Computed properties of Na2SnAs2 (Ibam)

Na2SnAs2 was modelled from Cs2SnAs2 (Ibam) by replacing Cs by Na.

Structure relaxed by r2SCAN in the program VASP. Also run on that structure: the hybrid HSE06@PBE (GPAW). Relaxed separately: PBEsol (VASP) and the machine-learned potential PET-MAD-S 1.6.

Computing times, on virtual CPUs of a shared Intel Xeon server
Method | k-points | One run
r2SCAN (VASP) | 5×5×5 | not given
r2SCAN (GPAW) | 5×5×5 | 5.6 min on 4 CPUs
PBEsol (VASP) | 5×5×5 | not given
SCAN (VASP) | 5×5×5 | not given
HSE06@PBE (GPAW) | 3×3×3 | 3 min on 4 CPUs
PET-MAD-S 1.6 | n/a | under 1 s on 1 CPU
One run is the wall time to compute the 10-atom cell from scratch, at fixed geometry with those k-points, plus any analysis of its bands, orbitals and charges, which differs between methods.

The cell's proportions changed by 29% as it relaxed.

The crystal is orthorhombic (Ibam). Its primitive cell in fractional coordinates:
a, b, c = 7.539, 7.539, 7.539 Å; α, β, γ = 122.77°, 82.99°, 125.52°
As 0.3881 0.7869 0.1749
As 0.6119 0.2131 0.8251
As 0.1119 0.2869 0.3988
As 0.8881 0.7131 0.6012
Sn 0.25 0.75 0.5
Sn 0.75 0.25 0.5
Na 0.1373 0.8729 0.0102
Na 0.8627 0.1271 0.9898
Na 0.3627 0.3729 0.7356
Na 0.6373 0.6271 0.2644

Na has 3 As at 2.90 to 3.04 Å; Sn has 4 As at 2.64 Å.

Property | Method and value
Band gap (eV) | r2SCAN gives 1.01, HSE06@PBE gives 1.30, PBEsol gives 0.66
Formation energy (eV/atom) | r2SCAN gives −0.429, PBEsol gives −0.287, PET-MAD-S 1.6 gives −0.411
Volume per atom (Å³) | r2SCAN gives 28.15, PBEsol gives 27.91, PET-MAD-S 1.6 gives 28.03
Harmonic-mean electron mass (m_e) | r2SCAN gives 0.535, PBEsol gives 0.533

In r2SCAN the gap is indirect; the valence edge is mainly As p; the conduction edge is mainly Sn s and As p.

At 0 K, PET-MAD-S 1.6 finds it unstable, with imaginary vibration at the zone centre (down to 34i cm⁻¹).